Relaxed structures: CrCl3

In a sheet of CrCl3, one Cr atom in 8 was replaced by Mg or Ti. All runs used one cell of 32 atoms, in which the atoms and the in-plane lattice relaxed.

A sheet of CrCl3, spin-polarized, relaxed in PBE (GPAW):
32
Lattice="12.0874 0 0 -6.0437 10.468 0 0 0 15.659" pbc="T T F"
Cl 3.873 0 6.491
Cl 9.916 0 6.491
Cl 1.086 1.88 6.491
Cl 7.129 1.88 6.491
Cl -1.936 3.354 6.491
Cl 4.107 3.354 6.491
Cl 0.851 5.234 6.491
Cl 6.894 5.234 6.491
Cl -1.936 7.114 6.491
Cl 4.107 7.114 6.491
Cl -4.958 8.588 6.491
Cl 1.086 8.588 6.491
Cr 3.022 1.745 7.829
Cr 9.066 1.745 7.829
Cr 0 3.489 7.829
Cr 6.044 3.489 7.829
Cr 0 6.979 7.829
Cr 6.044 6.979 7.829
Cr -3.022 8.723 7.829
Cr 3.022 8.723 7.829
Cl 2.171 0 9.168
Cl 8.215 0 9.168
Cl -1.086 1.88 9.168
Cl 4.958 1.88 9.168
Cl 1.936 3.354 9.168
Cl 7.98 3.354 9.168
Cl -0.851 5.234 9.168
Cl 5.193 5.234 9.168
Cl -4.107 7.114 9.168
Cl 1.936 7.114 9.168
Cl -1.086 8.588 9.168
Cl 4.958 8.588 9.168

Mg substituting for Cr in a sheet of CrCl3, 1 in 8, spin-polarized, relaxed in PBE (GPAW):
32
Lattice="12.1601 0 0 -6.08 10.5309 0 0 0 15.659" pbc="T T F"
Cl 0.989 1.979 6.431
Cl 4.259 3.419 6.431
Cl -2.209 10.398 6.431
Cl 9.958 0.001 6.497
Cl 7.193 1.914 6.502
Cl 10.183 3.379 6.505
Cl 0.826 5.272 6.502
Cl 6.955 5.288 6.505
Cl -1.938 7.129 6.505
Cl 4.142 7.172 6.497
Cl 1.1 8.624 6.497
Cl 7.182 8.61 6.502
Mg 3.04 1.755 7.829
Cr 9.12 1.763 7.829
Cr 0.001 3.51 7.829
Cr 6.079 3.51 7.829
Cr -0.007 7.017 7.829
Cr 6.087 7.017 7.829
Cr -3.04 8.777 7.829
Cr 3.04 8.776 7.829
Cl 8.282 0.001 9.162
Cl 11.047 1.914 9.157
Cl 5.091 1.979 9.228
Cl 1.821 3.419 9.228
Cl 8.057 3.379 9.154
Cl -0.875 5.288 9.154
Cl 5.254 5.272 9.157
Cl 8.018 7.129 9.154
Cl 1.938 7.172 9.162
Cl -1.102 8.61 9.157
Cl 4.98 8.624 9.162
Cl -3.871 10.398 9.228

Ti substituting for Cr in a sheet of CrCl3, 1 in 8, spin-polarized, relaxed in PBE (GPAW):
32
Lattice="12.1678 0 0 -6.0839 10.5377 0 0 0 15.659" pbc="T T F"
Cl 7.191 1.895 6.498
Cl 1.068 1.966 6.452
Cl 4.21 3.361 6.452
Cl 10.195 3.378 6.492
Cl 0.847 5.28 6.498
Cl 6.954 5.289 6.492
Cl -1.939 7.14 6.492
Cl 4.136 7.168 6.496
Cl 1.098 8.641 6.496
Cl 7.171 8.631 6.498
Cl -2.237 10.48 6.452
Cl 3.892 10.535 6.496
Ti 3.042 1.756 7.829
Cr 9.126 1.752 7.829
Cr -0.04 3.536 7.829
Cr 6.124 3.536 7.829
Cr 0.004 7.027 7.829
Cr 6.08 7.027 7.829
Cr -3.042 8.735 7.829
Cr 3.042 8.781 7.829
Cl 11.061 1.895 9.161
Cl 5.016 1.966 9.207
Cl 1.874 3.361 9.207
Cl 8.057 3.378 9.167
Cl -0.87 5.289 9.167
Cl 5.236 5.28 9.161
Cl 8.023 7.14 9.167
Cl 1.948 7.168 9.163
Cl -1.087 8.631 9.161
Cl 4.986 8.641 9.163
Cl -3.847 10.48 9.207
Cl 2.192 10.535 9.163
